Magnetic moments of Dy3Co2PtIn3 (P-62m)

The starting structure is that of ScPtSn (P-62c), with Sc replaced by Dy, the Pt on one of its sites replaced by Co, and Sn replaced by In.

VASP relaxed the atoms and the lattice in PBE, with PBE PAW potentials (Co, In_d, Dy_3, Pt), a 520 eV cutoff, Gaussian smearing of 0.1 eV and 4×4×4 k-points along the computed cell's own vectors. The spins are collinear and spin–orbit coupling is left out, so no moment has an orbital part. An atom's moment is the part within a sphere round it, so the atoms' moments needn't add up to the cell's.

Computing times, on virtual CPUs of a shared server
Method | k-points | Work | Runs | Total CPU time
PBE (VASP) | 4×4×4 | 1 cell of 18 atoms, relaxed | 5 | 5.5 h
A total includes any relaxation, mostly from another method's geometry, and further runs for band edges, spin states, other properties or references, whose cells and meshes can differ.

The 4f electrons of Dy are frozen in the core, as in Dy³⁺, so no computed moment includes theirs. By Hund's rules the free ion has 10 μB, from spin and orbit together, and a crystal's field can lower that. The PBE formation energy is against the pure elements, each relaxed by the same method, and has no fitted corrections. In a test on known compounds, such values lay typically 0.05 eV per atom from measured enthalpies, and over 0.18 in one case of ten. It doesn't show whether the crystal is stable against other compounds.

The crystal is hexagonal, P-62m (No. 189), with a = 7.392 Å, c = 3.966 Å. These and the sites are of the conventional cell, and the computed one has 18 atoms.

Element | Site | Position | Spin moment in PBE, without the 4f electrons of Dy (μB)
Co | 2c | 1/3, 2/3, 0 | 0.00
In | 3f | 0, 0.7336, 0 | 0.00
Dy | 3g | 0, 0.4076, 1/2 | 0.00
Pt | 1b | 0, 0, 1/2 | 0.00

Net spin moment of the 18-atom cell, without the 4f electrons of Dy: PBE gives 0.00 μB
Formation energy: PBE gives −0.499 eV/atom
Volume: PBE gives 20.85 Å³ per atom

In PBE the state given has no atom with a moment of 0.1 μB or more, and no gap or one of under 0.1 eV. Its spins started with sizes of 2.5 μB on Co. The crystal was first relaxed from a start with parallel spins, and two other patterns of signs were then tried at that geometry. Both ended with much the same moments as the first. An order that wasn't tried may lie lower. The relaxation kept the symmetry of the atoms and their starting spins. Any distortions of under 0.02 Å were then averaged out. The crystal started in the space group P-62c and ended in P-62m.